Computed properties of Li2FeCoO4 (Imm2)

Li2FeCoO4 was derived from NaCoO2 (P63/mmc) by replacing Na by Li, then replacing 50% of the Co by Fe in an ordered pattern.

Structure relaxed by PBEsol in the program Quantum ESPRESSO. Relaxed separately: the machine-learned potential PET-OMat-S.

Computing times, on virtual CPUs of a shared Intel Xeon server
Method | k-points | One run
PBEsol (Quantum ESPRESSO) | 10×10×10 | 8.6 min on 16 CPUs
PET-OMat-S | n/a | under 1 s on 1 CPU
One run is the wall time to compute the 16-atom cell from scratch, at fixed geometry with those k-points, plus any analysis of its bands, orbitals and charges, which differs between methods.

PBEsol often misses the gap of magnetic compounds like this one. The spins were started parallel, and another order may lie lower.

data_Li2FeCoO4
_symmetry_space_group_name_H-M 'Imm2'
_symmetry_Int_Tables_number 44
_cell_length_a 2.776
_cell_length_b 19.099
_cell_length_c 4.92
_cell_angle_alpha 90
_cell_angle_beta 90
_cell_angle_gamma 90
loop_
_atom_site_label
_atom_site_fract_x
_atom_site_fract_y
_atom_site_fract_z
O1 0 0.428 0.6682
O2 0 0.0715 0.6713
O3 0 0.1785 0.3286
O4 0 0.3221 0.3321
Li1 0 0.2502 0.6668
Li2 0 0 0.3294
Li3 0 0.5 0.3365
Co1 0 0.125 0
Fe1 0 0.375 0.0001

Li has 6 O at 2.10 to 2.17 Å; Fe has 6 O at 1.92 Å; Co has 6 O at 1.91 Å.

Formation energy (eV/atom): PBEsol gives −1.566
Spin moment per atom (μB): PBEsol gives 0.12
Volume per atom (Å³): PBEsol gives 8.15, PET-OMat-S gives 8.62

It has no band gap in PBEsol. PBEsol+DMFT in the program w2dynamics has no result, as its Monte Carlo chains stayed in different states.

At 0 K, PET-OMat-S finds it unstable, with imaginary vibration at the zone centre (down to 29i cm⁻¹).